TiNbTaAl5 (P4/mmm)

TiNbTaAl5 was modelled from TiNbMoAl5 (P4/mmm; itself made from Ti3Al5 by substitution) by replacing Mo by Ta.

Method
Structure relaxed by r2SCAN in our DFT code. Relaxed separately: PBEsol (our DFT code) and the machine-learned potential PET-MAD-S 1.6.

Computing times, on virtual CPUs of a shared Intel Xeon (Granite Rapids) server
Method | k-points | One run
r2SCAN (our DFT code) | 9×9×5 | 50 s on 1 CPU
r2SCAN (VASP) | 9×9×5 | not given
PBEsol (our DFT code) | 9×9×5 | 22 s on 1 CPU
revTPSS (VASP) | 9×9×5 | not given
PET-MAD-S 1.6 | n/a | under 1 s on 1 CPU
One run is the wall time to compute the 8-atom cell from scratch, at fixed geometry with those k-points, plus any analysis of its bands, orbitals and charges, which differs between methods.

The resistivity is only the part that phonons cause in a perfect, ordered crystal, by the Boltzmann equation with harmonic phonons and no thermal expansion. In tests, half of 39 compounds measured 1.2 to 2 times PBEsol's, in part from their defects. A third measured more, carbides often several times as much, and a few somewhat less. Spin-orbit coupling is left out, and can matter with Ta: in tests with Ta, W, Re, Ir and Pt, leaving it out put the resistivity 4 to 36% low. The mean over directions is the inverse of the mean conductivity, and is near a polycrystal's value.

Structure
The crystal is tetragonal (P4/mmm). Its primitive cell in POSCAR format:
TiNbTaAl5
1.0
3.944 0 0
0 3.944 0
0 0 8.3007
Al Ti Nb Ta
5 1 1 1
Direct
0 0.5 0.2483
0 0.5 0.7517
0.5 0 0.2483
0.5 0 0.7517
0 0 0
0.5 0.5 0
0 0 0.5
0.5 0.5 0.5

Properties
Property | r2SCAN | PBEsol | PET-MAD-S 1.6
Formation energy (eV/atom) | −0.388 | −0.342 | −0.348
Volume per atom (Å³) | 16.14 | 15.98 | 16.38
Resistivity from phonons at 300 K (mean over directions), in μΩ cm | n/a | 18.1 | n/a
Bulk modulus (GPa) | n/a | 132 | 121

It has no band gap in r2SCAN, and the states at the Fermi level are mainly Ti d, Nb d and Ta d.

Stability
At 0 K, PBEsol finds no imaginary vibration in a supercell of 144 atoms.